Relaxed structures: Mo2STe3

In Mo2STe3, a fraction x of the Te atoms was replaced by Se. Every composition used one cell of 6 atoms with 3 of these sites, and the atoms and the lattice relaxed.

Mo2STe2Se (Pm), relaxed in rev-vdW-DF2 (VASP):
{"group": "Pm", "cell": {"a": 6.313, "b": 3.256, "c": 6.63, "beta": 91.26}, "sites": [["Mo", "1a", 0.9393, 0, 0.0003], ["Mo", "1b", 0.5854, 0.5, 0.9704], ["S", "1b", 0.843, 0.5, 0.2429], ["Se", "1a", 0.6822, 0, 0.7016], ["Te", "1a", 0.332, 0, 0.2242], ["Te", "1b", 0.193, 0.5, 0.7483]]}

Mo2STeSe2 (Pm), relaxed in r2SCAN+rVV10 (VASP):
{"group": "Pm", "cell": {"a": 6.1, "b": 3.296, "c": 6.439, "beta": 90.12}, "sites": [["Mo", "1a", 0.9434, 0, 0.9927], ["Mo", "1b", 0.5775, 0.5, 0.0195], ["S", "1b", 0.8444, 0.5, 0.7442], ["Se", "1a", 0.3356, 0, 0.8014], ["Se", "1a", 0.6803, 0, 0.2931], ["Te", "1b", 0.1937, 0.5, 0.2614]]}

Mo2STeSe2 (Pm), relaxed in rev-vdW-DF2 (VASP):
{"group": "Pm", "cell": {"a": 6.126, "b": 3.294, "c": 6.29, "beta": 90.04}, "sites": [["Mo", "1a", 0.9438, 0, 0.0075], ["Mo", "1b", 0.5776, 0.5, 0.9813], ["S", "1b", 0.8456, 0.5, 0.2632], ["Se", "1a", 0.3341, 0, 0.2038], ["Se", "1a", 0.6792, 0, 0.6988], ["Te", "1b", 0.1944, 0.5, 0.7332]]}
